Crystal record: AuCuBr6 (R-3)

This crystal was built from AuCuF6 (R-3) by replacing F by Br.

VASP relaxed the cell in r2SCAN, with PBE PAW potentials (Cu, Br, Au), a 520 eV cutoff, Gaussian smearing of 0.02 eV. A copy was also relaxed with PBEsol (VASP), the machine-learned potential SevenNet-l3i5 and LDA (GPAW).

Computing times, on virtual CPUs of a shared Intel Xeon server
Method | k-points | One run
r2SCAN (VASP) | 5×5×5 | not given
r2SCAN (GPAW) | 5×5×5 | 8 min on 4 CPUs
PBEsol (VASP) | 5×5×5 | not given
LDA (GPAW) | 5×5×5 | 3.1 min on 2 CPUs
r2SCAN+D3(BJ) (GPAW) | 5×5×5 | 8.7 min on 2 CPUs
B3PW91 (VASP) | 3×3×3 | not given
HSE06 (Quantum ESPRESSO) | 3×3×3 | not given
SevenNet-l3i5 | n/a | under 1 s on 1 CPU
PBEsol+DMFT (w2dynamics) | 6×6×6 | not given
One run is the wall time to compute the 8-atom cell from scratch, at fixed geometry with those k-points, plus any analysis of its bands, orbitals and charges, which differs between methods. DMFT's k-points and times are for primitive cells, which can have fewer atoms, and one run covers its bands and all the iterations of its loop.

The formation energy's elemental references include the Br2 molecule.

The crystal is trigonal (R-3). Its primitive cell in extended XYZ format, in Å:
8
Lattice="3.289 1.8989 5.751 -3.289 1.8989 5.751 0 -3.7978 5.751" pbc="T T T"
Br -0.927 1.898 10.098
Br 0.927 -1.898 7.155
Br 2.107 -0.146 10.098
Br -2.107 0.146 7.155
Br -1.18 -1.752 10.098
Br 1.18 1.752 7.155
Cu 0 0 0
Au 0 0 8.627

Cu has 6 Br at 2.54 Å; Au has 6 Br at 2.57 Å.

Property | Method and value
Band gap (eV) | r2SCAN gives 0.04, PBEsol gives 0.00, LDA gives 0.00
Formation energy (eV/atom) | r2SCAN gives −0.268, PBEsol gives −0.240, SevenNet-l3i5 gives −0.179, LDA gives −0.403
Volume per atom (Å³) | r2SCAN gives 26.94, PBEsol gives 26.00, SevenNet-l3i5 gives 28.07, LDA gives 24.47

The r2SCAN gap is so narrow that the bands may be crossed or inverted. Dynamical mean-field theory (PBEsol+DMFT in w2dynamics; U = 9.4 eV and J = 0.98 eV on Cu d; a static U of 3 eV on Br p) describes the paramagnet at 600 K. Such results depend on U and J, and a gap is typically 0.6 eV off. The paramagnet is an insulator, whose states are 2% Cu d just below the gap and 1% just above. It has a gap of about 0.7 eV and no large unscreened d moment.

At 0 K, SevenNet-l3i5 finds it unstable, with imaginary vibration at the zone centre (down to 61i cm⁻¹).